Relaxed structures: ZrSnSe4

In a sheet of ZrSnSe4, a fraction x of the Zr atoms was replaced by Hf. Every composition used one cell of 12 atoms with 2 of these sites, and the atoms and the in-plane lattice relaxed.

A sheet of ZrSnSe4, relaxed in PBEsol (GPAW):
12
Lattice="0 -7.4806 0 6.6344 3.7403 0 0 0 16.1932" pbc="T T F"
Se 2.264 -3.74 6.504
Se 5.529 -1.87 6.515
Se 2.264 0 6.504
Se 5.529 1.87 6.515
Sn 0 -3.74 8.097
Zr 3.317 -1.87 8.097
Sn 0 0 8.097
Zr 3.317 1.87 8.097
Se 1.106 -5.61 9.678
Se 4.371 -3.74 9.689
Se 1.106 -1.87 9.678
Se 4.371 0 9.689

A sheet of HfZrSn2Se8, relaxed in PBEsol (GPAW):
12
Lattice="0 -7.4695 0 6.6245 3.7347 0 0 0 16.2188" pbc="T T F"
Se 2.263 -3.746 6.52
Se 5.519 -1.867 6.526
Se 2.263 0.011 6.52
Se 5.502 1.867 6.533
Sn 0 -3.735 8.109
Zr 3.312 -1.867 8.109
Sn 0 0 8.109
Hf 3.312 1.867 8.109
Se 1.122 -5.602 9.685
Se 4.361 -3.746 9.699
Se 1.105 -1.867 9.693
Se 4.361 0.011 9.699

A sheet of HfSnSe4, relaxed in PBEsol (GPAW):
12
Lattice="0 -7.4586 0 6.614 3.7293 0 0 0 16.2158" pbc="T T F"
Se 2.262 -3.729 6.522
Se 5.493 -1.865 6.53
Se 2.262 0 6.522
Se 5.493 1.865 6.53
Sn 0 -3.729 8.108
Hf 3.307 -1.865 8.108
Sn 0 0 8.108
Hf 3.307 1.865 8.108
Se 1.121 -5.594 9.686
Se 4.352 -3.729 9.694
Se 1.121 -1.865 9.686
Se 4.352 0 9.694
